Relaxed structures: In4NPAs2

A uniaxial stress strained In4NPAs2 along [0001]. Positive strain is tensile. Indices refer to the conventional cell of the ordered crystal (R3m). The atoms and the rest of the lattice relaxed, so that the only stress is the imposed one.

In4NPAs2 (R3m), -1.5% uniaxial strain along [0001], relaxed in PBE (VASP):
{"group": "R3m", "cell": {"a": 4.152, "c": 40.277}, "sites": [["As", "3a", 0, 0, 0.4393], ["As", "3a", 0, 0, 0.6823], ["In", "3a", 0, 0, 0.2569], ["In", "3a", 0, 0, 0.5051], ["In", "3a", 0, 0, 0.7476], ["In", "3a", 0, 0, 0.9899], ["N", "3a", 0, 0, 0.936], ["P", "3a", 0, 0, 0.193]]}

In4NPAs2 (R3m), -3% uniaxial strain along [0001], relaxed in PBE (VASP):
{"group": "R3m", "cell": {"a": 4.17, "c": 39.664}, "sites": [["As", "3a", 0, 0, 0.4391], ["As", "3a", 0, 0, 0.682], ["In", "3a", 0, 0, 0.2571], ["In", "3a", 0, 0, 0.5054], ["In", "3a", 0, 0, 0.7479], ["In", "3a", 0, 0, 0.9902], ["N", "3a", 0, 0, 0.9356], ["P", "3a", 0, 0, 0.1927]]}

In4NPAs2 (R3m), -4.5% uniaxial strain along [0001], relaxed in PBE (VASP):
{"group": "R3m", "cell": {"a": 4.189, "c": 39.05}, "sites": [["As", "3a", 0, 0, 0.3183], ["As", "3a", 0, 0, 0.5612], ["In", "3a", 0, 0, 0.0095], ["In", "3a", 0, 0, 0.2518], ["In", "3a", 0, 0, 0.4942], ["In", "3a", 0, 0, 0.7426], ["N", "3a", 0, 0, 0.0648], ["P", "3a", 0, 0, 0.8076]]}

In4NPAs2 (R3m), -4.5% uniaxial strain along [0001], other dimensions held, relaxed in PBE (VASP):
{"group": "R3m", "cell": {"a": 4.136, "c": 39.05}, "sites": [["As", "3a", 0, 0, 0.3181], ["As", "3a", 0, 0, 0.5609], ["In", "3a", 0, 0, 0.0098], ["In", "3a", 0, 0, 0.252], ["In", "3a", 0, 0, 0.4943], ["In", "3a", 0, 0, 0.7427], ["N", "3a", 0, 0, 0.065], ["P", "3a", 0, 0, 0.8073]]}
